Relaxed structures: Sc2Sb2Se3Te3

Sheets with different numbers of (100) layers were taken from layered Sc2Sb2Se3Te3, stacked as in the bulk. Indices refer to the conventional cell of the ordered crystal (Cm). On the hexagonal axes of the simpler crystal in which Se and Te aren't told apart, (100) is of the type {0001}. Each sheet stands free in vacuum, and its atoms and in-plane lattice relaxed.

Sc2Sb2Se3Te3 (Cm), relaxed in r2SCAN+D3(BJ):
{"group": "Cm", "cell": {"a": 19.885, "b": 4.063, "c": 7.033, "beta": 96.8}, "sites": [["Sb", "2a", 0.0973, 0, 0.6952], ["Sb", "2a", 0.102, 0.5, 0.2022], ["Sc", "2a", 0.405, 0, 0.7909], ["Sc", "2a", 0.408, 0.5, 0.3149], ["Se", "2a", 0.1723, 0.5, 0.8884], ["Se", "2a", 0.1765, 0, 0.3918], ["Se", "2a", 0.4912, 0, 0.4993], ["Te", "2a", 0.3229, 0.5, 0.6082], ["Te", "2a", 0.329, 0, 0.1104], ["Te", "2a", 0.4957, 0.5, 0.9988]]}

Sc2Sb2Se3Te3 (Cm), relaxed in rVV10:
{"group": "Cm", "cell": {"a": 19.91, "b": 4.136, "c": 7.16, "beta": 96.9}, "sites": [["Sb", "2a", 0.0998, 0, 0.6965], ["Sb", "2a", 0.1037, 0.5, 0.2028], ["Sc", "2a", 0.4035, 0, 0.7896], ["Sc", "2a", 0.4065, 0.5, 0.3149], ["Se", "2a", 0.1763, 0.5, 0.8902], ["Se", "2a", 0.1798, 0, 0.3928], ["Se", "2a", 0.489, 0, 0.4984], ["Te", "2a", 0.3207, 0.5, 0.6076], ["Te", "2a", 0.3268, 0, 0.1093], ["Te", "2a", 0.4939, 0.5, 0.998]]}

A sheet of Sc2Sb2Se3Te3 (Cm), 1 layer, relaxed in r2SCAN+D3(BJ):
10
Lattice="4.0693 0 0 0 7.0411 0 0 0 20.0958" pbc="T T F"
Te 0 2.341 6.548
Te 2.035 5.856 6.691
Sc 2.035 1.249 8.152
Sc 0 4.603 8.215
Se 2.035 3.504 9.91
Te 0 7.039 9.981
Sb 0 2.379 11.93
Sb 2.035 5.861 12.05
Se 2.035 1.2 13.421
Se 0 4.695 13.53

A sheet of Sc2Sb2Se3Te3 (Cm), 1 layer, relaxed in rVV10:
10
Lattice="4.1335 0 0 0 7.1481 0 0 0 20.0958" pbc="T T F"
Te 0 2.375 6.503
Te 2.067 5.947 6.653
Sc 2.067 1.272 8.117
Sc 0 4.669 8.18
Se 2.067 3.56 9.878
Te 0 7.145 9.955
Sb 0 2.414 11.968
Sb 2.067 5.95 12.087
Se 2.067 1.222 13.492
Se 0 4.762 13.597

A sheet of Sc2Sb2Se3Te3 (Cm), 2 layers, relaxed in r2SCAN+D3(BJ):
20
Lattice="4.0691 0 0 0 7.0405 0 0 0 29.9791" pbc="T T F"
Te 0 2.336 6.513
Te 2.035 5.849 6.66
Sc 2.035 1.245 8.116
Sc 0 4.595 8.183
Se 2.035 3.496 9.878
Te 0 7.034 9.944
Sb 0 2.369 11.9
Sb 2.035 5.856 12.007
Se 2.035 1.188 13.392
Se 0 4.693 13.484
Te 2.035 3.52 16.478
Te 0 7.037 16.603
Sc 0 2.427 18.08
Sc 2.035 5.786 18.135
Se 0 4.686 19.822
Te 2.035 1.177 19.897
Sb 2.035 3.561 21.847
Sb 0 7.038 21.969
Se 0 2.381 23.335
Se 2.035 5.874 23.447

A sheet of Sc2Sb2Se3Te3 (Cm), 2 layers, relaxed in rVV10:
20
Lattice="4.1372 0 0 0 7.1556 0 0 0 29.9791" pbc="T T F"
Te 0 2.377 6.463
Te 2.069 5.95 6.62
Sc 2.069 1.274 8.077
Sc 0 4.669 8.148
Se 2.069 3.557 9.839
Te 0 7.153 9.91
Sb 0 2.406 11.942
Sb 2.069 5.953 12.037
Se 2.069 1.208 13.469
Se 0 4.771 13.549
Te 2.069 3.573 16.435
Te 0 7.154 16.561
Sc 0 2.469 18.054
Sc 2.069 5.876 18.107
Se 0 4.765 19.786
Te 2.069 1.192 19.872
Sb 2.069 3.615 21.891
Sb 0 7.147 22.009
Se 0 2.421 23.404
Se 2.069 5.962 23.517

A sheet of Sc2Sb2Se3Te3 (Cm), 3 layers, relaxed in r2SCAN+D3(BJ):
30
Lattice="4.0629 0 0 0 7.0412 0 0 0 39.8623" pbc="T T F"
Te 0 2.349 6.471
Te 2.031 5.861 6.617
Sc 2.031 1.252 8.09
Sc 0 4.597 8.162
Se 2.031 3.505 9.832
Te 0 0.004 9.903
Sb 0 2.348 11.884
Sb 2.031 5.838 11.993
Se 2.031 1.182 13.373
Se 0 4.699 13.465
Te 2.031 3.522 16.437
Te 0 7.039 16.564
Sc 0 2.429 18.048
Sc 2.031 5.786 18.106
Se 0 4.684 19.776
Te 2.031 1.178 19.853
Sb 2.031 3.554 21.828
Sb 0 7.037 21.933
Se 0 2.372 23.313
Se 2.031 5.876 23.405
Te 0 4.69 26.385
Te 2.031 1.174 26.507
Sc 2.031 3.599 27.996
Sc 0 6.957 28.048
Se 2.031 5.861 29.718
Te 0 2.347 29.814
Sb 0 4.722 31.768
Sb 2.031 1.154 31.882
Se 2.031 3.549 33.243
Se 0 0.005 33.368

A sheet of Sc2Sb2Se3Te3 (Cm), 3 layers, relaxed in rVV10:
30
Lattice="4.1302 0 0 0 7.1592 0 0 0 39.8623" pbc="T T F"
Te 0 2.396 6.418
Te 2.065 5.969 6.574
Sc 2.065 1.285 8.05
Sc 0 4.672 8.128
Se 2.065 3.57 9.789
Te 0 0.012 9.863
Sb 0 2.375 11.933
Sb 2.065 5.928 12.028
Se 2.065 1.196 13.457
Se 0 4.775 13.534
Te 2.065 3.58 16.387
Te 0 0.002 16.515
Sc 0 2.475 18.015
Sc 2.065 5.88 18.074
Se 0 4.764 19.732
Te 2.065 1.198 19.819
Sb 2.065 3.609 21.877
Sb 0 7.153 21.969
Se 0 2.409 23.394
Se 2.065 5.973 23.477
Te 0 4.764 26.341
Te 2.065 1.201 26.462
Sc 2.065 3.663 27.969
Sc 0 7.07 28.017
Se 2.065 5.965 29.678
Te 0 2.383 29.791
Sb 0 4.796 31.815
Sb 2.065 1.166 31.923
Se 2.065 3.61 33.313
Se 0 7.158 33.441
